Tetragonal ZrTiSi2Se2 from first principles

The starting structure is a calculated one from the Open Quantum Materials Database.

Method
The geometry is from r2SCAN (VASP, 500 eV cutoff) under symmetry constraints. Values from PBEsol (GPAW), the machine-learned potential PET-MAD-S 1.6 and revTPSS (VASP) follow a separate relaxation.

Computing times, on virtual CPUs of a shared Intel Xeon server
Method | k-points | One run
r2SCAN (VASP) | 11×11×5 | not given
PBEsol (GPAW) | 11×11×5 | 2.8 min on 2 CPUs
revTPSS (VASP) | 11×11×5 | not given
HSE06 (VASP) | 6×6×3 | not given
HSE12 (VASP) | 6×6×3 | not given
PET-MAD-S 1.6 | n/a | under 1 s on 1 CPU
PBEsol+DMFT (w2dynamics) | 12×12×6 | not given
One run is the wall time to compute the 6-atom cell from scratch, at fixed geometry with those k-points, plus any analysis of its bands, orbitals and charges, which differs between methods. DMFT's k-points and times are for primitive cells, which can have fewer atoms, and one run covers its bands and all the iterations of its loop.

Structure
The crystal is tetragonal (P4mm). Its primitive cell in JSON:
{"lattice_angstrom": [[3.523, 0.0, 0.0], [0.0, 3.523, 0.0], [0.0, 0.0, 8.6534]], "species": ["Si", "Si", "Ti", "Se", "Se", "Zr"], "fractional": [[0.5, 0.0, 0.7393], [0.0, 0.5, 0.7393], [0.5, 0.5, 0.507], [0.0, 0.0, 0.3917], [0.5, 0.5, 0.1191], [0.0, 0.0, 0.991]]}

Stability
At 0 K, r2SCAN finds almost no stiffness against one strain, though PBEsol finds no imaginary vibration at the zone centre.

Properties
Formation energy (eV/atom): r2SCAN gives −1.061, PBEsol gives −1.064, PET-MAD-S 1.6 gives −1.073, revTPSS gives −1.089
Volume per atom (Å³): r2SCAN gives 17.90, PBEsol gives 16.88, PET-MAD-S 1.6 gives 17.65, revTPSS gives 17.13
Bulk modulus (GPa): PBEsol gives 120, PET-MAD-S 1.6 gives 84
Shear modulus (GPa): PBEsol gives 84, PET-MAD-S 1.6 gives 63
Debye temperature from elasticity (K): PBEsol gives 489, PET-MAD-S 1.6 gives 427
Highest TO phonon at Γ (cm⁻¹): PBEsol gives 362, PET-MAD-S 1.6 gives 340

It has no band gap in r2SCAN. Dynamical mean-field theory (PBEsol+DMFT in w2dynamics; U = 3.7 eV and J = 0.57 eV on Ti d; a static U of 3 eV on Se p) describes the paramagnet at 600 K. Such results depend on U and J, and some true Mott insulators stay metals. The paramagnet is a Fermi liquid. It has a mass enhancement of 1.1 and no large unscreened d moment.